Relaxed structures: YScO3

One point defect at a time was put into YScO3: Y-on-Sc antisite; Y vacancy. The perfect cell has 30 atoms. Its lattice was held, and the atoms relaxed.

A neutral Y-on-Sc antisite in YScO3 (R3c), 30-atom cell, relaxed in PBEsol (VASP):
30
Lattice="-5.5406 0 0 2.7703 -4.7983 0 0 0 14.2953" pbc="T T T"
Sc -2.77 -1.599 0.32
O 0.677 -4.698 1.294
O -1.637 -3.036 1.294
O 0.96 -1.863 1.294
Y 0 0 2.013
Sc 0 -3.199 2.738
O -1.15 -4.615 3.664
O 1.801 -3.487 3.664
O -0.651 -1.495 3.664
Y -2.77 -1.599 4.326
Sc 0 0 5.106
O -2.117 -3.082 6
O -4.381 -1.424 6
O -1.813 -0.292 6
Y 0 -3.199 6.663
Sc -2.77 -1.599 7.444
O -0.669 -4.675 8.334
O 1.613 -3.04 8.334
O -0.944 -1.882 8.334
Y 0 0 9.013
Sc 0 -3.199 9.778
O 1.123 -4.661 10.677
O -1.828 -3.44 10.677
O 0.705 -1.495 10.677
Y -2.77 -1.599 11.425
Y 0 0 12.247
O -3.524 -2.985 13.164
O -1.194 -1.56 13.164
O -3.593 -0.254 13.164
Y 0 -3.199 13.955

A neutral Y vacancy in YScO3 (R3c), 30-atom cell, spin-polarized, relaxed in PBEsol (VASP):
29
Lattice="-5.5406 0 0 2.7703 -4.7983 0 0 0 14.2953" pbc="T T T"
Sc -2.77 -1.599 0.308
O 0.657 -4.672 1.208
O -1.604 -3.031 1.208
O 0.947 -1.893 1.208
Y 0 0 1.854
Sc 0 -3.199 2.625
O -1.16 -4.63 3.56
O 1.82 -3.488 3.56
O -0.66 -1.478 3.56
Y -2.77 -1.599 4.226
Sc 0 0 5.012
O -2.095 -3.074 5.917
O -4.385 -1.447 5.917
O -1.831 -0.277 5.917
Y 0 -3.199 6.67
Sc -2.77 -1.599 7.352
O -0.274 -4.688 8.415
O 1.426 -2.691 8.415
O -1.153 -2.217 8.415
Sc 0 -3.199 9.878
O 1.028 -4.524 11.048
O -1.661 -3.427 11.048
O 0.633 -1.646 11.048
Y -2.77 -1.599 11.494
Sc 0 0 12.116
O -3.387 -3.1 13.215
O -1.163 -1.383 13.215
O -3.761 -0.316 13.215
Y 0 -3.199 13.719
